Relaxed structures: CdIn2SnO6

The amount of Hg in CdIn2SnO6 was varied, by putting it in place of one In atom in cells of 40 and 20 atoms. In each cell the atoms and the lattice relaxed.

CdIn2SnO6 (P-3m1), relaxed in LDA (SIESTA):
{"group": "P-3m1", "cell": {"a": 3.557, "c": 12.057}, "sites": [["Cd", "1a", 0, 0, 0], ["In", "2d", "1/3", "2/3", 0.746], ["O", "2c", 0, 0, 0.3027], ["O", "2d", "1/3", "2/3", 0.5613], ["O", "2d", "1/3", "2/3", 0.9115], ["Sn", "1b", 0, 0, 0.5]]}

Hg substituting for In in CdIn2SnO6 (P-3m1), 12.5% Hg, spin-polarized, relaxed in r2SCAN+D3(BJ) (VASP):
{"group": "P3m1", "cell": {"a": 7.121, "c": 12.269}, "sites": [["Cd", "1b", "1/3", "2/3", 0.9951], ["Cd", "3d", 0.3367, 0.1684, 0.0038], ["Hg", "1a", 0, 0, 0.7581], ["In", "1c", "2/3", "1/3", 0.2523], ["In", "3d", 0.0009, 0.5004, 0.7442], ["In", "3d", 0.1638, 0.3276, 0.2571], ["O", "1a", 0, 0, 0.5826], ["O", "1a", 0, 0, 0.9229], ["O", "1b", "1/3", "2/3", 0.3118], ["O", "1b", "1/3", "2/3", 0.7223], ["O", "1c", "2/3", "1/3", 0.0859], ["O", "1c", "2/3", "1/3", 0.4526], ["O", "3d", 0.0331, 0.5165, 0.5527], ["O", "3d", 0.1464, 0.2929, 0.4344], ["O", "3d", 0.1706, 0.3413, 0.0925], ["O", "3d", 0.3423, 0.1712, 0.2866], ["O", "3d", 0.374, 0.187, 0.6842], ["O", "3d", 0.5029, 0.0057, 0.9097], ["Sn", "1b", "1/3", "2/3", 0.485], ["Sn", "3d", 0.3295, 0.1647, 0.512]]}

Hg substituting for In in CdIn2SnO6 (P-3m1), 12.5% Hg, spin-polarized, relaxed in rev-vdW-DF2 (VASP):
{"group": "P3m1", "cell": {"a": 7.182, "c": 12.374}, "sites": [["Cd", "1b", "1/3", "2/3", 0.9953], ["Cd", "3d", 0.3367, 0.1684, 0.0035], ["Hg", "1a", 0, 0, 0.7579], ["In", "1c", "2/3", "1/3", 0.2518], ["In", "3d", 0.001, 0.5005, 0.7448], ["In", "3d", 0.1638, 0.3276, 0.2563], ["O", "1a", 0, 0, 0.5816], ["O", "1a", 0, 0, 0.9234], ["O", "1b", "1/3", "2/3", 0.3102], ["O", "1b", "1/3", "2/3", 0.7226], ["O", "1c", "2/3", "1/3", 0.0852], ["O", "1c", "2/3", "1/3", 0.452], ["O", "3d", 0.0327, 0.5164, 0.5539], ["O", "3d", 0.1477, 0.2954, 0.4339], ["O", "3d", 0.1703, 0.3405, 0.0916], ["O", "3d", 0.3423, 0.1711, 0.2867], ["O", "3d", 0.3722, 0.1861, 0.6854], ["O", "3d", 0.5028, 0.0057, 0.9104], ["Sn", "1b", "1/3", "2/3", 0.4846], ["Sn", "3d", 0.3298, 0.1649, 0.512]]}

Hg substituting for In in CdIn2SnO6 (P-3m1), 12.5% Hg, spin-polarized, relaxed in LDA (SIESTA) (doubtful):
{"group": "P3m1", "cell": {"a": 7.1, "c": 12.163}, "sites": [["Cd", "1b", "1/3", "2/3", 0.9954], ["Cd", "3d", 0.3359, 0.1679, 0.0025], ["Hg", "1a", 0, 0, 0.7575], ["In", "1c", "2/3", "1/3", 0.2512], ["In", "3d", 0.0006, 0.5003, 0.7465], ["In", "3d", 0.1644, 0.3287, 0.2538], ["O", "1a", 0, 0, 0.5766], ["O", "1a", 0, 0, 0.9255], ["O", "1b", "1/3", "2/3", 0.306], ["O", "1b", "1/3", "2/3", 0.7196], ["O", "1c", "2/3", "1/3", 0.0836], ["O", "1c", "2/3", "1/3", 0.4484], ["O", "3d", 0.0274, 0.5137, 0.5568], ["O", "3d", 0.1531, 0.3061, 0.4332], ["O", "3d", 0.1697, 0.3393, 0.088], ["O", "3d", 0.3408, 0.1704, 0.2904], ["O", "3d", 0.3633, 0.1817, 0.689], ["O", "3d", 0.5022, 0.0044, 0.9135], ["Sn", "1b", "1/3", "2/3", 0.4859], ["Sn", "3d", 0.3305, 0.1653, 0.5097]]}
